Crystal record: HfZrAg10 (I4/mmm)

HfZrAg10 was derived from ZrAg5 (P4/mmm) by replacing 50% of the Zr by Hf in an ordered pattern.

Method
r2SCAN: meta-GGA DFT (our DFT code), gave the structure
HSE06: hybrid DFT (our DFT code), relaxed for itself
PBEsol: plane-wave DFT (our DFT code), relaxed for itself
PET-OMAD-S: machine-learned potential, relaxed for itself

Computing times, on virtual CPUs of a shared Intel Xeon server
Method | k-points | One run
r2SCAN (our DFT code) | 8×8×8 | 2.6 min on 2 CPUs
PBEsol (our DFT code) | 8×8×8 | 2.8 min on 1 CPU
SCAN+rVV10 (VASP) | 8×8×8 | not given
r2SCAN+rVV10 (our DFT code) | 8×8×8 | 55 s on 2 CPUs
HSE06 (our DFT code) | 8×8×8 | 90 s on 16 CPUs
PET-OMAD-S | n/a | under 1 s on 1 CPU
One run is the wall time to compute the 12-atom cell from scratch, at fixed geometry with those k-points, plus any analysis of its bands, orbitals and charges, which differs between methods.

HSE06 tends to make a metal's bands too wide and its moments too large, so a GGA is often nearer to measurement. The density of states is a broadened average over interpolated bands, and can be 20% or more from the value at the Fermi level itself.

Structure
data_HfZrAg10
_symmetry_space_group_name_H-M 'I4/mmm'
_symmetry_Int_Tables_number 139
_cell_length_a 4.217
_cell_length_b 4.217
_cell_length_c 24.372
_cell_angle_alpha 90
_cell_angle_beta 90
_cell_angle_gamma 90
loop_
_atom_site_label
_atom_site_fract_x
_atom_site_fract_y
_atom_site_fract_z
Hf1 0 0 0
Zr1 0 0 0.5
Ag1 0 0.5 0.25
Ag2 0 0 0.1697
Ag3 0 0 0.3304
Ag4 0 0.5 0.0883

Properties
Property | r2SCAN | HSE06 | PBEsol | PET-OMAD-S
Formation energy (eV/atom) | 0.023 | 0.044 | −0.005 | −0.013
Volume per atom (Å³) | 18.06 | 18.46 | 17.37 | 17.37
Bulk modulus (GPa) | n/a | n/a | 116 | 108
Density of states within 0.4 eV of E_F (states/eV per atom) | 0.50 | 0.46 | 0.50 | n/a
Shear modulus (GPa) | n/a | n/a | 32 | 37
Debye temperature from elasticity (K) | n/a | n/a | 223 | 239

It has no band gap in r2SCAN. It has none in HSE06 either.

Stability
At 0 K, r2SCAN finds no imaginary vibration at the zone centre. In r2SCAN it is unstable against its elements.